Relaxed structures from a DFT study of Pd on W's site in WS2 (P63/mmc)

They can include metastable forms and reference structures, such as a clean host or a free molecule. Learned potentials proposed many of the starting structures, and made any amorphous part.

A periodic cell (PdS36W17, charge -2), relaxed in r2SCAN+rVV10:
54
Lattice="9.5115 0 0 4.7557 8.2372 0 0 0 12.4942" pbc="T T T"
S 4.765 0.881 1.496
S 7.964 6.386 1.537
S 1.71 0.886 1.581
S 7.819 0.918 1.584
S 3.173 3.674 1.568
S 6.326 3.688 1.563
S 9.479 3.679 1.56
S 4.758 6.441 1.578
S 11.07 6.359 1.566
Pd 9.508 1.23 3.122
W 3.283 1.838 3.124
W 6.217 1.859 3.125
W 11.092 4.548 3.127
W 4.75 4.598 3.123
W 7.898 4.601 3.123
W 6.447 7.287 3.123
W 9.503 7.304 3.123
W 12.599 7.297 3.122
S 1.706 0.886 4.665
S 7.821 0.921 4.657
S 3.176 3.674 4.681
S 6.327 3.689 4.682
S 9.481 3.679 4.689
S 4.759 6.441 4.667
S 7.963 6.387 4.71
S 11.071 6.361 4.681
S 4.76 0.876 4.751
S 3.17 1.828 7.812
S 6.34 1.828 7.812
S 9.509 1.828 7.808
S 4.752 4.575 7.808
S 7.926 4.571 7.805
S 11.092 4.57 7.804
S 6.339 7.316 7.811
S 9.511 7.318 7.81
S 12.678 7.318 7.81
W 1.588 0.915 9.37
W 4.759 0.917 9.373
W 7.931 0.916 9.371
W 3.17 3.664 9.371
W 6.345 3.665 9.371
W 9.514 3.663 9.371
W 4.758 6.407 9.371
W 7.93 6.403 9.37
W 11.1 6.401 9.372
S 3.167 1.827 10.932
S 6.34 1.827 10.932
S 9.51 1.826 10.933
S 4.753 4.574 10.934
S 7.925 4.57 10.935
S 11.09 4.569 10.938
S 6.34 7.316 10.931
S 9.51 7.314 10.931
S 12.679 7.317 10.932

A periodic cell (PdS36W17, charge -2, atomic moments summing to 1.7 μB), relaxed in r2SCAN+rVV10:
54
Lattice="9.5115 0 0 4.7557 8.2372 0 0 0 12.4942" pbc="T T T"
S 4.774 0.873 1.486
S 7.957 6.394 1.541
S 11.077 6.416 1.533
S 1.71 0.867 1.561
S 7.842 0.924 1.584
S 3.135 3.646 1.587
S 6.332 3.679 1.57
S 9.506 3.718 1.568
S 4.754 6.411 1.584
Pd 9.524 1.252 3.126
W 3.283 1.784 3.123
W 6.218 1.843 3.126
W 4.735 4.571 3.124
W 7.908 4.599 3.123
W 11.056 4.636 3.122
W 6.425 7.263 3.125
W 9.518 7.32 3.124
W 12.606 7.283 3.124
S 1.707 0.866 4.685
S 7.839 0.923 4.666
S 3.132 3.647 4.658
S 6.332 3.681 4.678
S 9.509 3.713 4.677
S 4.753 6.41 4.665
S 7.958 6.394 4.707
S 11.078 6.415 4.713
S 4.769 0.871 4.763
S 3.17 1.827 7.81
S 6.339 1.825 7.81
S 9.509 1.829 7.808
S 4.754 4.573 7.807
S 7.925 4.57 7.807
S 11.091 4.571 7.805
S 6.337 7.315 7.812
S 9.51 7.316 7.809
S 12.678 7.319 7.808
W 1.588 0.916 9.369
W 4.759 0.913 9.371
W 7.931 0.917 9.371
W 3.172 3.664 9.37
W 6.343 3.661 9.371
W 9.514 3.663 9.371
W 4.756 6.407 9.371
W 7.93 6.404 9.371
W 11.099 6.404 9.37
S 3.168 1.827 10.931
S 6.339 1.825 10.934
S 9.511 1.827 10.933
S 4.752 4.573 10.933
S 7.925 4.569 10.934
S 11.093 4.571 10.935
S 6.337 7.317 10.93
S 9.511 7.315 10.933
S 12.677 7.318 10.932

A periodic cell (PdS36W17), relaxed in r2SCAN+rVV10:
54
Lattice="9.5115 0 0 4.7557 8.2372 0 0 0 12.4942" pbc="T T T"
S 1.798 0.782 1.429
S 4.797 0.898 1.528
S 7.86 0.929 1.516
S 7.983 6.344 1.54
S 3.097 3.661 1.594
S 6.299 3.711 1.568
S 4.74 6.415 1.553
S 11.082 6.386 1.558
S 9.483 3.614 1.692
Pd 9.634 1.347 2.945
W 3.21 1.787 3.095
W 6.281 1.906 3.11
W 4.709 4.591 3.123
W 6.437 7.279 3.074
W 9.527 7.311 3.122
W 12.632 7.343 3.094
W 7.856 4.591 3.187
W 11.008 4.615 3.182
S 1.689 0.852 4.64
S 7.976 1.026 4.568
S 4.751 6.458 4.638
S 4.777 0.906 4.684
S 3.12 3.638 4.67
S 6.267 3.695 4.713
S 7.934 6.437 4.714
S 11.114 6.464 4.7
S 9.471 3.83 4.798
S 3.168 1.837 7.793
S 6.34 1.839 7.792
S 9.511 1.837 7.794
S 4.749 4.587 7.792
S 7.922 4.584 7.793
S 11.094 4.585 7.791
S 6.338 7.33 7.796
S 9.511 7.33 7.793
S 12.679 7.333 7.792
W 1.588 0.927 9.355
W 4.759 0.927 9.352
W 7.929 0.928 9.354
W 3.17 3.674 9.352
W 6.341 3.675 9.352
W 9.513 3.673 9.351
W 4.755 6.419 9.353
W 7.929 6.416 9.352
W 11.099 6.417 9.353
S 3.171 1.84 10.911
S 6.338 1.84 10.911
S 9.51 1.839 10.915
S 4.75 4.584 10.912
S 7.925 4.581 10.912
S 11.092 4.583 10.914
S 6.339 7.325 10.911
S 9.51 7.328 10.911
S 12.677 7.33 10.913

A periodic cell (PdS36W17, atomic moments summing to 1.7 μB), relaxed in r2SCAN+rVV10:
54
Lattice="9.5115 0 0 4.7557 8.2372 0 0 0 12.4942" pbc="T T T"
S 1.74 0.843 1.486
S 4.764 0.883 1.508
S 7.79 0.878 1.486
S 4.758 6.412 1.548
S 7.972 6.37 1.541
S 3.145 3.685 1.584
S 6.359 3.695 1.581
S 11.066 6.359 1.56
S 9.488 3.632 1.671
Pd 9.511 1.35 2.945
W 3.238 1.829 3.097
W 6.262 1.845 3.097
W 4.749 4.59 3.12
W 6.415 7.299 3.082
W 9.512 7.314 3.123
W 12.624 7.314 3.087
W 7.914 4.624 3.186
W 11.076 4.593 3.181
S 1.636 0.922 4.6
S 7.905 0.965 4.587
S 4.759 6.452 4.642
S 4.761 0.896 4.699
S 3.175 3.662 4.683
S 6.326 3.67 4.691
S 11.105 6.442 4.696
S 7.933 6.458 4.715
S 9.486 3.835 4.801
S 3.169 1.837 7.797
S 6.341 1.837 7.797
S 9.511 1.837 7.797
S 4.755 4.586 7.796
S 7.925 4.583 7.794
S 11.095 4.583 7.792
S 6.339 7.33 7.798
S 9.511 7.33 7.796
S 12.681 7.331 7.796
W 1.59 0.928 9.357
W 4.761 0.928 9.355
W 7.932 0.928 9.356
W 3.175 3.675 9.353
W 6.346 3.675 9.354
W 9.516 3.675 9.351
W 4.76 6.42 9.355
W 7.931 6.417 9.353
W 11.102 6.417 9.353
S 3.171 1.84 10.912
S 6.34 1.839 10.912
S 9.511 1.84 10.914
S 4.754 4.584 10.912
S 7.927 4.582 10.912
S 11.094 4.582 10.912
S 6.342 7.327 10.912
S 9.511 7.326 10.911
S 12.679 7.328 10.912

A periodic cell (PdS36W17, charge +2), relaxed in r2SCAN+rVV10:
54
Lattice="9.5115 0 0 4.7557 8.2372 0 0 0 12.4942" pbc="T T T"
S 9.481 3.872 1.423
S 6.322 3.668 1.536
S 7.931 6.464 1.51
S 11.12 6.471 1.526
S 1.647 0.884 1.597
S 4.771 0.907 1.551
S 7.939 0.979 1.637
S 3.149 3.647 1.55
S 4.756 6.434 1.583
W 7.903 4.635 3.047
W 11.039 4.613 3.039
W 3.198 1.804 3.127
W 6.295 1.85 3.138
W 4.742 4.569 3.11
W 6.4 7.284 3.147
W 9.521 7.319 3.107
W 12.648 7.327 3.135
Pd 9.564 1.429 3.28
S 3.115 3.672 4.637
S 9.494 3.679 4.574
S 4.768 0.893 4.701
S 7.846 0.896 4.731
S 6.353 3.691 4.656
S 4.751 6.396 4.682
S 7.97 6.38 4.695
S 11.082 6.385 4.668
S 1.749 0.809 4.764
S 3.172 1.838 7.819
S 6.337 1.835 7.82
S 9.511 1.839 7.814
S 4.754 4.582 7.821
S 7.925 4.58 7.814
S 11.091 4.58 7.814
S 6.339 7.323 7.818
S 9.507 7.33 7.817
S 12.681 7.328 7.817
W 1.589 0.927 9.37
W 4.761 0.928 9.373
W 7.933 0.929 9.368
W 3.174 3.674 9.374
W 6.347 3.674 9.372
W 9.515 3.676 9.37
W 4.761 6.421 9.374
W 7.931 6.415 9.369
W 11.099 6.419 9.367
S 3.165 1.835 10.925
S 6.341 1.837 10.926
S 9.509 1.839 10.922
S 4.752 4.583 10.925
S 7.925 4.584 10.925
S 11.09 4.586 10.923
S 6.341 7.33 10.924
S 9.508 7.326 10.922
S 12.677 7.331 10.922

A periodic cell (PdS36W17, charge -4), relaxed in r2SCAN+rVV10:
54
Lattice="9.5115 0 0 4.7557 8.2372 0 0 0 12.4942" pbc="T T T"
S 4.773 0.885 1.472
S 7.96 6.402 1.532
S 11.063 6.404 1.533
S 1.699 0.891 1.586
S 7.829 0.915 1.593
S 3.157 3.657 1.573
S 6.335 3.679 1.566
S 9.498 3.72 1.556
S 4.758 6.418 1.585
Pd 9.505 1.19 3.148
W 3.3 1.802 3.123
W 6.209 1.84 3.129
W 4.745 4.58 3.123
W 7.922 4.617 3.112
W 11.078 4.619 3.114
W 6.439 7.259 3.129
W 9.505 7.332 3.123
W 12.587 7.262 3.129
S 1.709 0.876 4.676
S 7.811 0.906 4.685
S 3.148 3.661 4.665
S 6.344 3.686 4.671
S 9.503 3.686 4.658
S 4.757 6.412 4.673
S 7.966 6.391 4.712
S 11.059 6.393 4.711
S 4.767 0.884 4.778
S 3.174 1.836 7.811
S 6.333 1.806 7.788
S 9.517 1.835 7.804
S 4.77 4.575 7.801
S 7.917 4.572 7.806
S 11.086 4.573 7.795
S 6.332 7.314 7.811
S 9.516 7.31 7.794
S 12.672 7.332 7.799
W 1.593 0.914 9.364
W 4.765 0.895 9.37
W 7.922 0.933 9.372
W 6.342 3.623 9.372
W 3.176 3.684 9.369
W 9.513 3.668 9.372
W 4.749 6.411 9.371
W 7.934 6.416 9.372
W 11.093 6.401 9.369
S 3.173 1.836 10.928
S 9.522 1.833 10.935
S 4.769 4.577 10.941
S 7.917 4.572 10.933
S 11.089 4.575 10.941
S 6.332 7.32 10.931
S 9.52 7.313 10.949
S 12.67 7.331 10.937
S 6.329 1.812 10.958

A periodic cell (PdS36W17, charge -3, atomic moments summing to 0.8 μB), relaxed in r2SCAN+rVV10:
54
Lattice="9.5115 0 0 4.7557 8.2372 0 0 0 12.4942" pbc="T T T"
S 4.77 0.876 1.484
S 7.961 6.388 1.535
S 11.068 6.379 1.547
S 1.705 0.882 1.579
S 7.825 0.911 1.586
S 3.163 3.659 1.571
S 6.331 3.677 1.565
S 9.492 3.693 1.56
S 4.758 6.421 1.582
Pd 9.506 1.206 3.133
W 3.292 1.814 3.123
W 6.213 1.842 3.127
W 4.747 4.581 3.123
W 7.91 4.601 3.118
W 11.085 4.582 3.121
W 6.44 7.266 3.125
W 9.505 7.312 3.123
W 12.595 7.273 3.125
S 1.705 0.877 4.671
S 7.818 0.909 4.672
S 3.161 3.661 4.673
S 6.335 3.68 4.676
S 9.495 3.677 4.673
S 4.758 6.418 4.67
S 7.962 6.384 4.709
S 11.068 6.375 4.698
S 4.764 0.871 4.764
S 3.172 1.825 7.811
S 6.338 1.815 7.804
S 9.512 1.825 7.807
S 4.758 4.57 7.804
S 7.923 4.564 7.805
S 11.09 4.565 7.8
S 6.336 7.308 7.811
S 9.513 7.309 7.804
S 12.675 7.317 7.805
W 1.591 0.908 9.368
W 4.761 0.904 9.372
W 7.929 0.915 9.372
W 6.343 3.646 9.371
W 3.173 3.665 9.371
W 9.514 3.661 9.372
W 4.754 6.403 9.371
W 7.931 6.399 9.371
W 11.098 6.394 9.371
S 3.17 1.825 10.932
S 6.338 1.816 10.942
S 9.515 1.823 10.934
S 4.758 4.569 10.938
S 7.922 4.564 10.937
S 11.091 4.566 10.94
S 6.337 7.311 10.932
S 9.514 7.308 10.939
S 12.675 7.316 10.936

A periodic cell (PdS36W17, charge -1, atomic moments summing to 0.8 μB), relaxed in r2SCAN+rVV10:
54
Lattice="9.5115 0 0 4.7557 8.2372 0 0 0 12.4942" pbc="T T T"
S 4.771 0.87 1.513
S 7.96 6.376 1.538
S 1.723 0.846 1.554
S 7.847 0.927 1.587
S 3.149 3.653 1.579
S 6.314 3.683 1.562
S 9.488 3.685 1.57
S 4.753 6.427 1.581
S 11.081 6.379 1.556
Pd 9.541 1.259 3.118
W 3.261 1.808 3.123
W 6.235 1.861 3.125
W 4.735 4.582 3.124
W 7.883 4.58 3.127
W 11.061 4.574 3.127
W 6.439 7.275 3.122
W 9.514 7.293 3.124
W 12.61 7.305 3.122
S 1.718 0.849 4.688
S 4.767 0.867 4.734
S 7.851 0.93 4.654
S 3.151 3.652 4.671
S 6.312 3.682 4.689
S 9.49 3.691 4.687
S 4.753 6.428 4.665
S 7.959 6.379 4.71
S 11.083 6.382 4.691
S 3.169 1.82 7.813
S 6.339 1.822 7.813
S 9.509 1.82 7.81
S 4.751 4.568 7.811
S 7.925 4.564 7.809
S 11.092 4.564 7.808
S 6.338 7.309 7.813
S 9.51 7.311 7.812
S 12.678 7.311 7.811
W 1.588 0.909 9.371
W 4.759 0.909 9.372
W 7.93 0.91 9.371
W 3.172 3.656 9.37
W 6.344 3.658 9.371
W 9.514 3.656 9.371
W 4.757 6.402 9.371
W 7.929 6.398 9.37
W 11.1 6.397 9.371
S 3.168 1.82 10.93
S 6.34 1.82 10.93
S 9.509 1.82 10.931
S 4.751 4.567 10.931
S 7.925 4.563 10.932
S 11.092 4.563 10.933
S 6.339 7.309 10.929
S 9.51 7.308 10.929
S 12.678 7.311 10.931

A periodic cell (PdS36W17, charge -1, atomic moments summing to 2.5 μB), relaxed in r2SCAN+rVV10:
54
Lattice="9.5115 0 0 4.7557 8.2372 0 0 0 12.4942" pbc="T T T"
S 4.764 0.881 1.523
S 7.947 6.409 1.54
S 11.082 6.414 1.539
S 1.676 0.87 1.556
S 7.851 0.901 1.56
S 3.143 3.651 1.582
S 6.355 3.662 1.579
S 9.5 3.741 1.556
S 4.756 6.391 1.577
Pd 9.504 1.31 3.12
W 3.232 1.796 3.123
W 6.267 1.817 3.124
W 4.745 4.56 3.124
W 7.937 4.621 3.126
W 11.062 4.621 3.124
W 6.398 7.265 3.124
W 9.511 7.314 3.124
W 12.626 7.275 3.123
S 1.672 0.872 4.687
S 4.762 0.881 4.724
S 7.852 0.903 4.684
S 3.143 3.65 4.665
S 6.354 3.661 4.67
S 9.501 3.745 4.697
S 4.755 6.392 4.671
S 7.946 6.411 4.709
S 11.083 6.415 4.708
S 3.169 1.825 7.812
S 6.339 1.825 7.812
S 9.51 1.826 7.81
S 4.753 4.571 7.81
S 7.925 4.57 7.809
S 11.092 4.57 7.808
S 6.338 7.315 7.813
S 9.509 7.316 7.812
S 12.68 7.316 7.811
W 1.588 0.915 9.37
W 4.759 0.914 9.371
W 7.931 0.915 9.371
W 3.173 3.662 9.37
W 6.345 3.661 9.371
W 9.514 3.662 9.371
W 4.758 6.405 9.371
W 7.929 6.403 9.371
W 11.1 6.404 9.37
S 3.168 1.826 10.93
S 6.34 1.825 10.931
S 9.51 1.826 10.931
S 4.753 4.57 10.931
S 7.925 4.569 10.932
S 11.093 4.57 10.932
S 6.338 7.315 10.929
S 9.51 7.314 10.929
S 12.679 7.316 10.93

A periodic cell (PdS36W17, charge +1, atomic moments summing to 0.9 μB), relaxed in r2SCAN+rVV10:
54
Lattice="9.5115 0 0 4.7557 8.2372 0 0 0 12.4942" pbc="T T T"
S 1.773 0.79 1.442
S 4.783 0.892 1.533
S 7.842 0.906 1.503
S 4.747 6.399 1.547
S 7.977 6.357 1.54
S 3.111 3.665 1.591
S 6.331 3.698 1.58
S 11.08 6.381 1.56
S 9.481 3.639 1.681
Pd 9.6 1.395 2.93
W 3.195 1.798 3.095
W 6.287 1.87 3.109
W 4.724 4.577 3.123
W 6.412 7.281 3.074
W 9.522 7.313 3.124
W 12.644 7.332 3.089
W 7.886 4.619 3.199
W 11.028 4.605 3.182
S 1.657 0.871 4.627
S 7.965 1.002 4.575
S 4.753 6.443 4.642
S 4.767 0.904 4.68
S 3.135 3.643 4.677
S 6.295 3.677 4.707
S 7.93 6.46 4.721
S 11.118 6.462 4.697
S 9.473 3.861 4.809
S 3.168 1.835 7.797
S 6.339 1.835 7.797
S 9.51 1.836 7.797
S 4.752 4.584 7.797
S 7.923 4.582 7.794
S 11.093 4.583 7.793
S 6.338 7.328 7.798
S 9.509 7.33 7.796
S 12.68 7.33 7.795
W 9.515 3.674 9.35
W 1.589 0.927 9.355
W 4.76 0.927 9.354
W 7.931 0.928 9.354
W 3.173 3.674 9.352
W 6.344 3.674 9.352
W 4.759 6.42 9.354
W 7.93 6.417 9.351
W 11.1 6.418 9.35
S 3.169 1.838 10.91
S 6.339 1.839 10.909
S 9.509 1.839 10.91
S 4.751 4.582 10.909
S 7.925 4.582 10.909
S 11.091 4.583 10.908
S 6.34 7.326 10.909
S 9.509 7.326 10.908
S 12.677 7.328 10.909

A periodic cell (PdS36W17), relaxed in r2SCAN+rVV10:
54
Lattice="9.5115 0 0 4.7557 8.2372 0 0 0 12.4942" pbc="T T T"
S 1.765 0.738 1.509
S 4.779 0.848 1.562
S 7.888 0.919 1.605
S 3.097 3.6 1.612
S 9.475 3.648 1.624
S 6.28 3.658 1.585
S 7.96 6.317 1.554
S 4.736 6.373 1.6
S 11.089 6.364 1.576
Pd 9.63 1.278 3.093
W 3.195 1.732 3.137
W 6.264 1.85 3.144
W 4.697 4.534 3.148
W 6.432 7.218 3.131
W 9.516 7.256 3.143
W 12.625 7.292 3.138
W 7.843 4.54 3.169
W 10.999 4.562 3.163
S 7.922 0.941 4.643
S 1.733 0.763 4.727
S 4.771 0.843 4.718
S 3.103 3.588 4.684
S 6.268 3.648 4.726
S 9.472 3.715 4.742
S 4.739 6.391 4.68
S 7.948 6.351 4.74
S 11.095 6.383 4.715
S 3.166 1.834 7.829
S 6.336 1.835 7.828
S 9.508 1.834 7.828
S 4.747 4.582 7.827
S 7.921 4.579 7.827
S 11.089 4.581 7.825
S 6.336 7.324 7.83
S 9.508 7.326 7.829
S 12.675 7.327 7.827
W 1.586 0.923 9.387
W 4.757 0.924 9.387
W 7.928 0.925 9.387
W 3.168 3.671 9.386
W 6.34 3.672 9.386
W 9.512 3.67 9.386
W 4.754 6.417 9.386
W 7.927 6.413 9.386
W 11.097 6.414 9.387
S 3.166 1.835 10.944
S 6.336 1.836 10.944
S 9.507 1.835 10.945
S 4.747 4.581 10.944
S 7.921 4.578 10.944
S 11.09 4.579 10.946
S 6.335 7.322 10.943
S 9.507 7.324 10.944
S 12.675 7.327 10.945

A periodic cell (PdS36W17), relaxed in r2SCAN+rVV10:
54
Lattice="9.5115 0 0 4.7557 8.2372 0 0 0 12.4942" pbc="T T T"
S 1.728 0.785 1.452
S 3.171 3.659 1.536
S 9.478 3.835 1.457
S 7.951 6.412 1.456
S 11.119 6.461 1.549
S 4.823 0.898 1.55
S 6.33 3.613 1.575
S 4.715 6.412 1.576
S 8.025 0.966 1.765
Pd 9.952 2.074 2.895
W 3.199 1.77 3.06
W 4.739 4.559 3.117
W 11.063 4.621 3.061
W 7.833 4.676 3.09
W 6.389 7.18 3.088
W 9.488 7.301 3.107
W 6.302 1.805 3.193
W 12.648 7.289 3.194
S 1.565 0.851 4.554
S 3.123 3.626 4.624
S 9.451 3.662 4.553
S 4.696 0.884 4.686
S 6.332 3.66 4.686
S 4.758 6.389 4.687
S 7.94 6.407 4.729
S 11.044 6.361 4.688
S 7.756 0.806 4.814
S 3.163 1.823 7.778
S 6.335 1.824 7.774
S 9.507 1.824 7.777
S 4.747 4.567 7.778
S 7.921 4.567 7.777
S 11.09 4.568 7.777
S 6.335 7.318 7.778
S 9.508 7.318 7.777
S 12.676 7.316 7.774
W 1.585 0.914 9.338
W 4.757 0.916 9.335
W 7.926 0.913 9.332
W 3.169 3.659 9.336
W 6.34 3.658 9.335
W 9.512 3.659 9.336
W 4.754 6.405 9.333
W 7.927 6.405 9.333
W 11.099 6.405 9.334
S 3.167 1.823 10.896
S 6.338 1.822 10.893
S 9.504 1.823 10.895
S 4.749 4.57 10.893
S 7.919 4.57 10.889
S 11.092 4.571 10.894
S 6.334 7.312 10.891
S 9.508 7.315 10.89
S 12.676 7.317 10.893

A periodic cell (PdS36W17, charge -1, atomic moments summing to 0.8 μB), relaxed in r2SCAN+rVV10:
54
Lattice="9.5115 0 0 4.7557 8.2372 0 0 0 12.4942" pbc="T T T"
S 1.766 0.834 1.475
S 4.779 0.886 1.494
S 7.807 0.91 1.51
S 7.977 6.355 1.541
S 3.137 3.682 1.58
S 6.326 3.711 1.568
S 4.752 6.433 1.555
S 11.069 6.368 1.554
S 9.495 3.61 1.668
Pd 9.546 1.29 2.976
W 3.265 1.824 3.096
W 6.24 1.884 3.104
W 4.736 4.604 3.118
W 6.443 7.298 3.084
W 9.519 7.312 3.119
W 12.609 7.327 3.092
W 7.881 4.595 3.174
W 11.059 4.598 3.166
S 1.671 0.906 4.617
S 7.906 0.988 4.585
S 4.755 6.468 4.639
S 4.769 0.893 4.717
S 3.158 3.662 4.672
S 6.295 3.695 4.698
S 7.941 6.432 4.708
S 11.1 6.433 4.694
S 9.485 3.788 4.78
S 3.17 1.84 7.795
S 6.341 1.841 7.795
S 9.511 1.839 7.793
S 4.753 4.589 7.793
S 7.925 4.584 7.792
S 11.095 4.585 7.791
S 6.339 7.331 7.795
S 9.512 7.331 7.794
S 12.68 7.333 7.793
W 1.588 0.928 9.357
W 4.76 0.928 9.355
W 7.931 0.929 9.356
W 3.172 3.676 9.354
W 6.343 3.677 9.354
W 9.515 3.674 9.352
W 4.758 6.421 9.355
W 7.93 6.417 9.353
W 11.1 6.417 9.354
S 3.171 1.841 10.915
S 6.34 1.842 10.914
S 9.511 1.84 10.918
S 4.753 4.587 10.916
S 7.927 4.582 10.916
S 11.093 4.583 10.917
S 6.341 7.327 10.914
S 9.511 7.328 10.913
S 12.679 7.33 10.916

A periodic cell (PdS36W17, charge -2), relaxed in r2SCAN+rVV10:
54
Lattice="9.5115 0 0 4.7557 8.2372 0 0 0 12.4942" pbc="T T T"
S 1.76 0.863 1.493
S 4.775 0.883 1.47
S 7.787 0.888 1.494
S 11.069 6.34 1.547
S 4.772 6.436 1.544
S 7.986 6.355 1.531
S 9.502 3.587 1.649
S 3.175 3.693 1.558
S 6.347 3.706 1.553
Pd 9.518 1.246 2.978
W 3.295 1.854 3.09
W 6.232 1.871 3.091
W 4.762 4.607 3.107
W 6.46 7.301 3.079
W 9.52 7.307 3.108
W 12.604 7.305 3.081
W 7.909 4.594 3.152
W 11.111 4.566 3.153
S 1.665 0.936 4.589
S 7.882 0.96 4.581
S 4.771 6.468 4.633
S 4.773 0.888 4.719
S 3.198 3.678 4.676
S 6.323 3.689 4.68
S 7.955 6.421 4.696
S 11.099 6.405 4.679
S 9.501 3.746 4.759
S 3.174 1.839 7.788
S 6.346 1.839 7.788
S 9.515 1.837 7.785
S 4.758 4.588 7.784
S 7.931 4.582 7.783
S 11.099 4.582 7.781
S 6.344 7.33 7.787
S 9.517 7.33 7.786
S 12.684 7.331 7.786
W 4.764 0.927 9.35
W 3.175 3.675 9.348
W 6.348 3.675 9.348
W 9.519 3.672 9.346
W 4.762 6.418 9.348
W 7.934 6.414 9.347
W 11.104 6.413 9.348
W 1.592 0.926 9.35
W 7.934 0.926 9.35
S 3.174 1.84 10.91
S 6.345 1.84 10.911
S 9.515 1.837 10.914
S 4.759 4.585 10.912
S 7.931 4.58 10.912
S 11.096 4.58 10.914
S 6.346 7.327 10.909
S 9.515 7.325 10.909
S 12.683 7.327 10.911

A periodic cell (PdS36W17, charge -3, atomic moments summing to 0.8 μB), relaxed in r2SCAN+rVV10:
54
Lattice="9.5115 0 0 4.7557 8.2372 0 0 0 12.4942" pbc="T T T"
S 1.759 0.893 1.52
S 4.788 0.907 1.479
S 7.805 0.919 1.525
S 7.988 6.392 1.549
S 3.169 3.702 1.583
S 6.355 3.722 1.575
S 4.775 6.447 1.568
S 11.076 6.391 1.552
S 9.514 3.653 1.652
Pd 9.526 1.258 3.032
W 3.311 1.85 3.113
W 6.234 1.881 3.117
W 4.764 4.62 3.128
W 6.457 7.308 3.105
W 9.528 7.346 3.128
W 12.612 7.312 3.107
W 7.928 4.627 3.161
W 11.104 4.624 3.162
S 1.678 0.947 4.623
S 7.88 0.975 4.627
S 3.185 3.691 4.686
S 6.338 3.711 4.693
S 7.962 6.445 4.715
S 11.103 6.444 4.712
S 4.775 6.471 4.66
S 4.785 0.911 4.759
S 9.515 3.775 4.763
S 3.17 1.84 7.809
S 6.342 1.829 7.803
S 9.513 1.839 7.806
S 4.759 4.586 7.804
S 7.922 4.579 7.804
S 11.094 4.58 7.8
S 6.338 7.325 7.809
S 9.513 7.326 7.806
S 12.676 7.332 7.802
W 1.591 0.922 9.37
W 4.761 0.922 9.37
W 7.929 0.925 9.373
W 3.173 3.679 9.37
W 6.343 3.659 9.372
W 9.514 3.675 9.37
W 4.752 6.421 9.372
W 7.928 6.412 9.371
W 11.099 6.408 9.37
S 3.171 1.84 10.932
S 6.34 1.831 10.941
S 9.516 1.838 10.936
S 4.759 4.586 10.938
S 7.923 4.578 10.937
S 11.093 4.58 10.94
S 6.34 7.325 10.934
S 9.514 7.325 10.936
S 12.675 7.329 10.938

A periodic cell (PdS76W37), relaxed in r2SCAN+rVV10:
114
Lattice="-11.0967 -8.2372 0 -12.6819 5.4914 0 -6.341 0 -12.4942" pbc="T T T"
S -15.695 -7.41 -11.017
S -9.569 -1.87 -10.958
S -8.052 0.854 -10.997
S -15.797 3.612 -10.96
S -23.754 -4.572 -10.929
S -14.306 -4.565 -10.896
S -20.592 -4.545 -10.901
S -25.326 -1.842 -10.94
S -22.187 -1.817 -10.923
S -19.025 -1.813 -10.899
S -15.863 -1.817 -10.9
S -12.706 -1.837 -10.928
S -23.804 0.914 -10.925
S -20.617 0.923 -10.936
S -17.442 0.918 -10.932
S -14.263 0.912 -10.931
S -11.125 0.908 -10.945
S -19.027 3.66 -10.945
S -17.448 -4.612 -10.773
Pd -17.413 -6.964 -9.508
W -14.195 -6.401 -9.376
W -25.346 -3.677 -9.374
W -12.702 -3.656 -9.355
W -22.185 -3.643 -9.354
W -23.774 -0.914 -9.363
W -20.616 -0.884 -9.358
W -14.266 -0.898 -9.358
W -11.116 -0.927 -9.373
W -8.016 -0.943 -9.406
W -22.21 1.825 -9.371
W -19.029 1.84 -9.38
W -15.848 1.824 -9.37
W -12.681 1.831 -9.368
W -9.59 1.866 -9.375
W -17.35 4.537 -9.409
W -19.028 -3.612 -9.295
W -15.885 -3.614 -9.295
W -17.441 -0.88 -9.345
S -15.79 -7.353 -7.863
S -7.961 0.916 -7.882
S -19.026 3.692 -7.855
S -20.625 -4.57 -7.784
S -14.275 -4.589 -7.792
S -11.108 -4.573 -7.8
S -25.341 -1.849 -7.803
S -22.193 -1.811 -7.793
S -19.044 -1.758 -7.773
S -15.844 -1.763 -7.773
S -12.691 -1.827 -7.795
S -9.539 -1.843 -7.805
S -20.612 0.945 -7.804
S -14.262 0.927 -7.8
S -11.115 0.904 -7.8
S -17.449 0.951 -7.799
S -15.826 3.642 -7.805
S -12.675 3.662 -7.802
S -17.449 -4.42 -7.704
S -17.435 -6.404 -4.68
S -14.264 -6.405 -4.675
S -11.096 -6.405 -4.671
S -22.192 -3.658 -4.674
S -19.022 -3.658 -4.678
S -15.848 -3.658 -4.676
S -12.68 -3.66 -4.672
S -9.513 -3.66 -4.673
S -20.609 -0.913 -4.674
S -17.435 -0.915 -4.676
S -14.263 -0.915 -4.672
S -11.096 -0.916 -4.673
S -7.927 -0.915 -4.678
S -4.754 -0.914 -4.679
S -19.023 1.832 -4.677
S -15.85 1.83 -4.676
S -12.68 1.831 -4.675
S -9.51 1.83 -4.678
S -14.265 4.579 -4.675
W -12.681 -7.321 -3.11
W -20.605 -4.576 -3.116
W -17.435 -4.573 -3.118
W -14.265 -4.574 -3.112
W -11.096 -4.575 -3.109
W -7.927 -4.574 -3.113
W -22.192 -1.83 -3.11
W -19.022 -1.83 -3.115
W -15.85 -1.83 -3.113
W -12.68 -1.83 -3.11
W -9.51 -1.83 -3.112
W -6.34 -1.829 -3.117
W -17.438 0.916 -3.115
W -14.265 0.916 -3.113
W -11.094 0.915 -3.113
W -7.923 0.916 -3.117
W -4.755 0.917 -3.117
W -15.852 3.662 -3.116
W -12.68 3.661 -3.114
S -14.269 -6.405 -1.553
S -22.19 -3.664 -1.553
S -19.02 -3.66 -1.555
S -15.852 -3.66 -1.552
S -6.341 -3.659 -1.554
S -20.604 -0.912 -1.553
S -17.437 -0.913 -1.554
S -14.266 -0.914 -1.55
S -7.924 -0.913 -1.554
S -4.755 -0.914 -1.556
S -15.852 1.831 -1.555
S -12.68 1.831 -1.552
S -9.508 1.831 -1.555
S -6.339 1.833 -1.556
S -14.267 4.574 -1.553
S -11.095 -6.406 -1.547
S -12.679 -3.66 -1.546
S -9.511 -3.659 -1.548
S -11.094 -0.914 -1.549
